Tetragonal LaCuN from first principles

LaCuN was derived from LaAuN (P4/nmm) by replacing Au by Cu.

Method
The geometry is from r2SCAN (our DFT code, 500 eV cutoff) under symmetry constraints. Values from the hybrid HSE06 (our DFT code) follow a separate relaxation.

Computing times, on virtual CPUs of a shared AMD EPYC server
Method | k-points | One run
r2SCAN (our DFT code) | 10×10×5 | 50 s on 1 CPU
HSE06 (our DFT code) | 8×8×4 | 87 s on 2 CPUs
HISS (our DFT code) | 8×8×4 | 52 s on 4 CPUs
One run is the wall time to compute the 6-atom cell from scratch, at fixed geometry with those k-points, plus any analysis of its bands, orbitals and charges, which differs between methods.

A machine-learned potential finds that this structure, once disturbed, distorts and gains at least 22 meV per atom. The plasma energy is the unscreened one, from the bands' slopes on the Fermi surface, which was sampled on a fine grid of its own, and not on the k-mesh. It is not the plasmon's energy, which is shifted by transitions between bands. Among metals that have been measured, Drude fits to optical data mostly come within 10% of such values for simple and noble metals. They are up to about 40% lower for transition metals and their compounds, and lower still for strongly correlated ones. The mean over directions is a root mean square, and can be far from the value in any one direction: here the values in the basal plane and along c differ by a factor of up to 1.7. The product ρλ of resistivity and mean free path follows from the Fermi surface alone, which was sampled on a fine grid of its own, and not on the k-mesh. It assumes one mean free path λ for all electrons, and gives neither ρ nor λ by itself. The smaller it is, the less resistivity a thin film's or wire's surfaces add. As a guide to real films it is rough: among metals that have been measured, fits to resistivity against thickness match it for some, and are larger for most, at times tenfold. The mean over directions is a harmonic one, and can be far from the value in any one direction: here the values in the basal plane and along c differ by a factor of up to 3.1. HSE06 tends to make a metal's bands too wide and its moments too large, so a GGA is often nearer to measurement.

Structure
The crystal is tetragonal (P4/nmm). Its primitive cell in POSCAR format:
LaCuN
1.0
3.6705 0 0
0 3.6705 0
0 0 7.5692
N La Cu
2 2 2
Direct
0.5 0 0.8486
0 0.5 0.1514
0.5 0 0.1734
0 0.5 0.8266
0.5 0 0.5823
0 0.5 0.4177

Properties
Property | Method and value
Formation energy (eV/atom) | r2SCAN gives −0.811, HSE06 gives −0.750
Volume per atom (Å³) | r2SCAN gives 17.00, HSE06 gives 17.25
Drude plasma energy (mean over directions), in eV | r2SCAN gives 3.77
Resistivity times mean free path, ρλ (mean over directions), in 10⁻¹⁶ Ω m² | r2SCAN gives 20.1

It has no band gap in r2SCAN. It has none in HSE06 or HISS either.

Stability
At 0 K, PBEsol in our DFT code finds it unstable against strain, though local-orbital PBEsol in the program SIESTA finds no imaginary vibration at the zone centre.